Relaxed structures: Mo2S3Se

A uniaxial stress strained Mo2S3Se along [1-100]. Positive strain is tensile. The atoms and the rest of the lattice relaxed, so that the only stress is the imposed one.

Mo2S3Se (P3m1), -3% uniaxial strain along [1-100], relaxed in PBE+D3(BJ):
{"group": "Cm", "cell": {"a": 5.343, "b": 3.204, "c": 12.291, "beta": 90.0}, "sites": [["Mo", "2a", 0.1677, 0.5, 0.2575], ["Mo", "2a", 0.4988, 0.5, 0.7475], ["S", "2a", 0.0039, 0, 0.3839], ["S", "2a", 0.163, 0.5, 0.8749], ["S", "2a", 0.163, 0.5, 0.6199], ["Se", "2a", 0.0036, 0, 0.1163]]}

Mo2S3Se (P3m1), -1.5% uniaxial strain along [1-100], relaxed in PBE+D3(BJ):
{"group": "Cm", "cell": {"a": 5.425, "b": 3.191, "c": 12.27, "beta": 90.0}, "sites": [["Mo", "2a", 0.1669, 0.5, 0.7425], ["Mo", "2a", 0.4997, 0.5, 0.2525], ["S", "2a", 0.0016, 0, 0.6164], ["S", "2a", 0.1651, 0.5, 0.1253], ["S", "2a", 0.1652, 0.5, 0.3799], ["Se", "2a", 0.0015, 0, 0.8834]]}

Mo2S3Se (P3m1), +1.5% uniaxial strain along [1-100], relaxed in PBE+D3(BJ):
{"group": "Cm", "cell": {"a": 5.59, "b": 3.17, "c": 12.219, "beta": 90.0}, "sites": [["Mo", "2a", 0.3336, 0, 0.7426], ["Mo", "2a", 0.4996, 0.5, 0.2525], ["S", "2a", 0.0015, 0, 0.617], ["S", "2a", 0.3319, 0, 0.1257], ["S", "2a", 0.332, 0, 0.3794], ["Se", "2a", 0.0014, 0, 0.8829]]}

Mo2S3Se (P3m1), +3% uniaxial strain along [1-100], relaxed in PBE+D3(BJ):
{"group": "Cm", "cell": {"a": 5.673, "b": 3.16, "c": 12.192, "beta": 90.01}, "sites": [["Mo", "2a", 0.3344, 0, 0.7426], ["Mo", "2a", 0.4988, 0.5, 0.2525], ["S", "2a", 0.0033, 0, 0.6172], ["S", "2a", 0.3302, 0, 0.126], ["S", "2a", 0.3303, 0, 0.3791], ["Se", "2a", 0.0032, 0, 0.8826]]}

Mo2S3Se (P3m1), +3% uniaxial strain along [1-100], other dimensions held, relaxed in PBE+D3(BJ):
{"group": "Cm", "cell": {"a": 5.673, "b": 3.18, "c": 12.245, "beta": 90.0}, "sites": [["Mo", "2a", 0.3343, 0, 0.7426], ["Mo", "2a", 0.4989, 0.5, 0.2524], ["S", "2a", 0.0028, 0, 0.618], ["S", "2a", 0.3307, 0, 0.1267], ["S", "2a", 0.3307, 0, 0.3784], ["Se", "2a", 0.0026, 0, 0.8819]]}
